Relaxed structures: Sb2S2Te

Sheets with different numbers of (0001) layers were taken from layered Sb2S2Te, stacked as in the bulk. Each sheet stands free in vacuum, and its atoms and in-plane lattice relaxed.

Sb2S2Te (R3m), relaxed in r2SCAN+D3(BJ) (our DFT code):
{"group": "R3m", "cell": {"a": 4.019, "c": 28.657}, "sites": [["S", "3a", 0, 0, 0.6069], ["S", "3a", 0, 0, 0.8333], ["Sb", "3a", 0, 0, 0.0023], ["Sb", "3a", 0, 0, 0.2143], ["Te", "3a", 0, 0, 0.3982]]}

Sb2S2Te (R3m), relaxed in rVV10 (VASP):
{"group": "R3m", "cell": {"a": 4.113, "c": 28.528}, "sites": [["S", "3a", 0, 0, 0.6065], ["S", "3a", 0, 0, 0.8305], ["Sb", "3a", 0, 0, 0.004], ["Sb", "3a", 0, 0, 0.2128], ["Te", "3a", 0, 0, 0.4013]]}

Sb2S2Te (R3m), relaxed in PBEsol+D3(BJ)-ATM (our DFT code):
{"group": "R3m", "cell": {"a": 3.965, "c": 27.161}, "sites": [["S", "3a", 0, 0, 0.1724], ["S", "3a", 0, 0, 0.3936], ["Sb", "3a", 0, 0, 0.7876], ["Sb", "3a", 0, 0, 0.9955], ["Te", "3a", 0, 0, 0.5959]]}

Sb2S2Te (R3m), relaxed in vdW-DF3-opt2 (Quantum ESPRESSO):
{"group": "R3m", "cell": {"a": 4.047, "c": 28.182}, "sites": [["S", "3a", 0, 0, 0.1698], ["S", "3a", 0, 0, 0.3934], ["Sb", "3a", 0, 0, 0.7869], ["Sb", "3a", 0, 0, 0.9963], ["Te", "3a", 0, 0, 0.5987]]}

A sheet of Sb2S2Te (R3m), 1 layer, relaxed in r2SCAN+D3(BJ) (our DFT code):
5
Lattice="4.013 0 0 -2.0065 3.4754 0 0 0 19.7677" pbc="T T F"
S 0 2.317 6.562
Sb 0 0 7.905
S 2.007 1.158 9.663
Sb 0 2.317 11.399
Te 0 0 13.207

A sheet of Sb2S2Te (R3m), 1 layer, relaxed in rVV10 (VASP):
5
Lattice="4.0875 0 0 -2.0438 3.5399 0 0 0 19.7677" pbc="T T F"
S 0 2.36 6.492
Sb 0 0 7.855
S 2.044 1.18 9.664
Sb 0 2.36 11.437
Te 0 0 13.288

A sheet of Sb2S2Te (R3m), 1 layer, relaxed in PBEsol+D3(BJ)-ATM (our DFT code):
5
Lattice="3.9471 0 0 -1.9736 3.4183 0 0 0 19.7677" pbc="T T F"
S 0 2.279 6.577
Sb 0 0 7.938
S 1.974 1.139 9.666
Sb 0 2.279 11.366
Te 0 0 13.189

A sheet of Sb2S2Te (R3m), 1 layer, relaxed in vdW-DF3-opt2 (Quantum ESPRESSO):
5
Lattice="4.0266 0 0 -2.0133 3.4871 0 0 0 19.7677" pbc="T T F"
S 0 2.325 6.532
Sb 0 0 7.895
S 2.013 1.162 9.666
Sb 0 2.325 11.407
Te 0 0 13.237

A sheet of Sb2S2Te (R3m), 2 layers, relaxed in r2SCAN+D3(BJ) (our DFT code):
10
Lattice="4.0158 0 0 -2.0079 3.4778 0 0 0 29.2739" pbc="T T F"
S 0 2.319 6.506
Sb 0 0 7.847
S 2.008 1.159 9.601
Sb 0 2.319 11.335
Te 0 0 13.141
S 2.008 1.159 16.131
Sb 0 2.319 17.48
S 0 0 19.229
Sb 2.008 1.159 20.963
Te 0 2.319 22.769

A sheet of Sb2S2Te (R3m), 2 layers, relaxed in rVV10 (VASP):
10
Lattice="4.0981 0 0 -2.049 3.549 0 0 0 29.2739" pbc="T T F"
S 0 2.366 6.45
Sb 0 0 7.807
S 2.049 1.183 9.611
Sb 0 2.366 11.379
Te 0 0 13.227
S 2.049 1.183 16.05
Sb 0 2.366 17.429
S 0 0 19.222
Sb 2.049 1.183 20.991
Te 0 2.366 22.836

A sheet of Sb2S2Te (R3m), 2 layers, relaxed in PBEsol+D3(BJ)-ATM (our DFT code):
10
Lattice="3.9537 0 0 -1.9769 3.424 0 0 0 29.2739" pbc="T T F"
S 0 2.283 6.779
Sb 0 0 8.136
S 1.977 1.141 9.856
Sb 0 2.283 11.557
Te 0 0 13.379
S 1.977 1.141 15.885
Sb 0 2.283 17.268
S 0 0 18.977
Sb 1.977 1.141 20.674
Te 0 2.283 22.492

A sheet of Sb2S2Te (R3m), 2 layers, relaxed in vdW-DF3-opt2 (Quantum ESPRESSO):
10
Lattice="4.0349 0 0 -2.0174 3.4943 0 0 0 29.2739" pbc="T T F"
S 0 2.33 6.549
Sb 0 0 7.906
S 2.017 1.165 9.671
Sb 0 2.33 11.411
Te 0 0 13.242
S 2.017 1.165 16.024
Sb 0 2.33 17.406
S 0 0 19.163
Sb 2.017 1.165 20.903
Te 0 2.33 22.729

A sheet of Sb2S2Te (R3m), 3 layers, relaxed in r2SCAN+D3(BJ) (our DFT code):
15
Lattice="4.0188 0 0 -2.0094 3.4804 0 0 0 38.7801" pbc="T T F"
S 0 2.32 6.471
Sb 0 0 7.812
S 2.009 1.16 9.559
Sb 0 2.32 11.296
Te 0 0 13.098
S 2.009 1.16 16.077
Sb 0 2.32 17.427
S 0 0 19.16
Sb 2.009 1.16 20.902
Te 0 2.32 22.703
S 0 0 25.683
Sb 2.009 1.16 27.033
S 0 2.32 28.767
Sb 0 0 30.506
Te 2.009 1.16 32.307

A sheet of Sb2S2Te (R3m), 3 layers, relaxed in rVV10 (VASP):
15
Lattice="4.1036 0 0 -2.0518 3.5538 0 0 0 38.7801" pbc="T T F"
S 0 2.369 6.417
Sb 0 0 7.773
S 2.052 1.185 9.568
Sb 0 2.369 11.342
Te 0 0 13.184
S 2.052 1.185 16.005
Sb 0 2.369 17.385
S 0 0 19.158
Sb 2.052 1.185 20.943
Te 0 2.369 22.782
S 0 0 25.603
Sb 2.052 1.185 26.983
S 0 2.369 28.757
Sb 0 0 30.533
Te 2.052 1.185 32.37

A sheet of Sb2S2Te (R3m), 3 layers, relaxed in PBEsol+D3(BJ)-ATM (our DFT code):
15
Lattice="3.9589 0 0 -1.9795 3.4285 0 0 0 38.7801" pbc="T T F"
S 0 2.286 6.999
Sb 0 0 8.354
S 1.979 1.143 10.067
Sb 0 2.286 11.771
Te 0 0 13.588
S 1.979 1.143 16.089
Sb 0 2.286 17.47
S 0 0 19.159
Sb 1.979 1.143 20.873
Te 0 2.286 22.687
S 0 0 25.185
Sb 1.979 1.143 26.569
S 0 2.286 28.258
Sb 0 0 29.961
Te 1.979 1.143 31.772

A sheet of Sb2S2Te (R3m), 3 layers, relaxed in vdW-DF3-opt2 (Quantum ESPRESSO):
15
Lattice="4.0404 0 0 -2.0202 3.4991 0 0 0 38.7801" pbc="T T F"
S 0 2.333 6.58
Sb 0 0 7.937
S 2.02 1.166 9.694
Sb 0 2.333 11.438
Te 0 0 13.265
S 2.02 1.166 16.039
Sb 0 2.333 17.421
S 0 0 19.16
Sb 2.02 1.166 20.915
Te 0 2.333 22.739
S 0 0 25.512
Sb 2.02 1.166 26.895
S 0 2.333 28.632
Sb 0 0 30.377
Te 2.02 1.166 32.196
